Relaxed structures: CaCO3

In CaCO3, a fraction x of the Ca atoms was replaced by Mg. Every composition used one cell of 10 atoms with 2 of these sites, and the atoms and the lattice relaxed.

CaCO3 (R-3c), relaxed in optB88-vdW (CP2K):
{"group": "R-3c", "cell": {"a": 5.039, "c": 16.964}, "sites": [["C", "6a", 0, 0, 0.25], ["Ca", "6b", 0, 0, 0], ["O", "18e", 0, 0.2585, 0.25]]}

CaMgC2O6 (R-3), relaxed in PBE (Quantum ESPRESSO):
{"group": "R-3", "cell": {"a": 4.856, "c": 16.203}, "sites": [["C", "6c", 0, 0, 0.2572], ["Ca", "3b", 0, 0, 0.5], ["Mg", "3a", 0, 0, 0], ["O", "18f", 0.0324, 0.2815, 0.7439]]}

MgCO3 (R-3c), relaxed in optB88-vdW (CP2K):
{"group": "R-3c", "cell": {"a": 4.688, "c": 15.094}, "sites": [["C", "6a", 0, 0, 0.25], ["Mg", "6b", 0, 0, 0], ["O", "18e", 0, 0.2775, 0.75]]}
